Trigonal Pt2Zn2Sn from first principles

This crystal was built from Pt2Zn2Ge (P-3m1) by replacing Ge by Sn.

We optimised the atoms and lattice with plane-wave r2SCAN in our DFT code, keeping the symmetry. For comparison we relaxed it with PBEsol (our DFT code).

Computing times, on virtual CPUs of a shared AMD EPYC server
Method | k-points | One run
r2SCAN (our DFT code) | 11×11×7 | 45 s on 1 CPU
PBEsol (our DFT code) | 11×11×7 | 30 s on 1 CPU
r2SCAN+SOC (our DFT code) | 11×11×7 | 90 s on 1 CPU
MS1 (VASP) | 11×11×7 | not given
HSE06 (our DFT code) | 9×9×6 | 37 s on 6 CPUs
One run is the wall time to compute the 5-atom cell from scratch, at fixed geometry with those k-points, plus any analysis of its bands, orbitals and charges, which differs between methods.

The plasma energy is the unscreened one, from the bands' slopes on the Fermi surface, which was sampled on a fine grid of its own, and not on the k-mesh. It is not the plasmon's energy, which is shifted by transitions between bands. Among metals that have been measured, Drude fits to optical data mostly come within 10% of such values for simple and noble metals. They are up to about 40% lower for transition metals and their compounds, and lower still for strongly correlated ones. The mean over directions is a root mean square. Spin-orbit coupling can matter with Pt: in tests on metals with 5d elements, it lowered the plasma energy by 5% typically and 17% at most. The resistivity is only the part that phonons cause in a perfect, ordered crystal, by the Boltzmann equation with harmonic phonons and no thermal expansion. In tests, half of 74 compounds measured 1.1 to 2 times r2SCAN's value, or 1.2 to 2.1 times PBEsol's, in part from their defects. A quarter measured more, carbides often several times as much, and a few about a third less than was computed. Spin-orbit coupling is left out, and can matter with Pt: in tests with Ta, W, Re, Ir and Pt, leaving it out put the resistivity 4 to 36% low. The mean over directions is the inverse of the mean conductivity, and is near a polycrystal's value.

The crystal is trigonal, P-3m1 (No. 164), with a = 4.393 Å, c = 5.295 Å. Its sites are Zn 2d (2/3, 1/3, 0.364); Sn 1a (0, 0, 0); Pt 2d (1/3, 2/3, 0.163).

Property | Method and value
Formation energy (eV/atom) | r2SCAN gives −0.416, PBEsol gives −0.369
Volume per atom (Å³) | r2SCAN gives 17.70, PBEsol gives 17.48
Resistivity from phonons at 300 K (mean over directions), in μΩ cm | r2SCAN gives 14.6, PBEsol gives 15.1
Drude plasma energy (mean over directions), in eV | r2SCAN gives 6.80, PBEsol gives 6.64

It has no band gap in r2SCAN. It has none in HSE06 either. BLYP in the program VASP has no result, as it relaxes the crystal to another structure.

At 0 K, r2SCAN finds no imaginary vibration in a supercell of 160 atoms.